Relaxed structures: AgInTe2

Hydrostatic pressure was applied to AgInTe2. The atoms and the lattice relaxed at each pressure.

AgInTe2 (I-42d), relaxed in rMS-RPBEl (VASP):
{"group": "I-42d", "cell": {"a": 6.524, "c": 12.899}, "sites": [["Ag", "4a", 0, 0, 0], ["In", "4b", 0, 0, 0.5], ["Te", "8d", 0.243, 0.75, 0.125]]}

AgInTe2 (I-42d), relaxed in HISS (our DFT code):
{"group": "I-42d", "cell": {"a": 6.51, "c": 12.738}, "sites": [["Ag", "4a", 0, 0, 0], ["In", "4b", 0, 0, 0.5], ["Te", "8d", 0.248, 0.75, 0.625]]}

AgInTe2 (I-42d), at 0.5 GPa, relaxed in HSE06 (our DFT code):
{"group": "I-42d", "cell": {"a": 6.507, "c": 12.773}, "sites": [["Ag", "4a", 0, 0, 0], ["In", "4b", 0, 0, 0.5], ["Te", "8d", 0.2492, 0.75, 0.125]]}

AgInTe2 (I-42d), at 0.5 GPa, relaxed in PBEsol (our DFT code):
{"group": "I-42d", "cell": {"a": 6.407, "c": 12.722}, "sites": [["Ag", "4a", 0, 0, 0], ["In", "4b", 0, 0, 0.5], ["Te", "8d", 0.2411, 0.75, 0.125]]}

AgInTe2 (I-42d), at 0.5 GPa, relaxed in r2SCAN (our DFT code):
{"group": "I-42d", "cell": {"a": 6.494, "c": 12.786}, "sites": [["Ag", "4a", 0, 0, 0], ["In", "4b", 0, 0, 0.5], ["Te", "8d", 0.2465, 0.75, 0.125]]}

AgInTe2 (I-42d), at 0.5 GPa, relaxed in rMS-RPBEl (VASP):
{"group": "I-42d", "cell": {"a": 6.496, "c": 12.847}, "sites": [["Ag", "4a", 0, 0, 0], ["In", "4b", 0, 0, 0.5], ["Te", "8d", 0.2425, 0.75, 0.125]]}

AgInTe2 (I-42d), at 0.5 GPa, relaxed in HISS (our DFT code):
{"group": "I-42d", "cell": {"a": 6.484, "c": 12.693}, "sites": [["Ag", "4a", 0, 0, 0], ["In", "4b", 0, 0, 0.5], ["Te", "8d", 0.2486, 0.75, 0.625]]}

AgInTe2 (I-42d), at 1 GPa, relaxed in rMS-RPBEl (VASP):
{"group": "I-42d", "cell": {"a": 6.47, "c": 12.795}, "sites": [["Ag", "4a", 0, 0, 0], ["In", "4b", 0, 0, 0.5], ["Te", "8d", 0.242, 0.75, 0.125]]}

AgInTe2 (I-42d), at 1 GPa, relaxed in HISS (our DFT code):
{"group": "I-42d", "cell": {"a": 6.46, "c": 12.65}, "sites": [["Ag", "4a", 0, 0, 0], ["In", "4b", 0, 0, 0.5], ["Te", "8d", 0.2492, 0.75, 0.625]]}

AgInTe2 (I-42d), at 1.5 GPa, relaxed in HSE06 (our DFT code):
{"group": "I-42d", "cell": {"a": 6.458, "c": 12.68}, "sites": [["Ag", "4a", 0, 0, 0], ["In", "4b", 0, 0, 0.5], ["Te", "8d", 0.2482, 0.75, 0.125]]}

AgInTe2 (I-42d), at 1.5 GPa, relaxed in PBEsol (our DFT code):
{"group": "I-42d", "cell": {"a": 6.365, "c": 12.635}, "sites": [["Ag", "4a", 0, 0, 0], ["In", "4b", 0, 0, 0.5], ["Te", "8d", 0.2407, 0.75, 0.125]]}

AgInTe2 (I-42d), at 1.5 GPa, relaxed in r2SCAN (our DFT code):
{"group": "I-42d", "cell": {"a": 6.448, "c": 12.695}, "sites": [["Ag", "4a", 0, 0, 0], ["In", "4b", 0, 0, 0.5], ["Te", "8d", 0.2457, 0.75, 0.125]]}

AgInTe2 (I-42d), at 1.5 GPa, relaxed in rMS-RPBEl (VASP):
{"group": "I-42d", "cell": {"a": 6.444, "c": 12.753}, "sites": [["Ag", "4a", 0, 0, 0], ["In", "4b", 0, 0, 0.5], ["Te", "8d", 0.2416, 0.75, 0.125]]}

AgInTe2 (I-42d), at 1.5 GPa, relaxed in HISS (our DFT code):
{"group": "I-42d", "cell": {"a": 6.438, "c": 12.609}, "sites": [["Ag", "4a", 0, 0, 0], ["In", "4b", 0, 0, 0.5], ["Te", "8d", 0.2497, 0.75, 0.625]]}

AgInTe2 (I-42d), at 2 GPa, relaxed in rMS-RPBEl (VASP):
{"group": "I-42d", "cell": {"a": 6.42, "c": 12.711}, "sites": [["Ag", "4a", 0, 0, 0], ["In", "4b", 0, 0, 0.5], ["Te", "8d", 0.2412, 0.75, 0.125]]}

AgInTe2 (I-42d), at 2 GPa, relaxed in HISS (our DFT code):
{"group": "I-42d", "cell": {"a": 6.417, "c": 12.569}, "sites": [["Ag", "4a", 0, 0, 0], ["In", "4b", 0, 0, 0.5], ["Te", "8d", 0.2498, 0.75, 0.125]]}
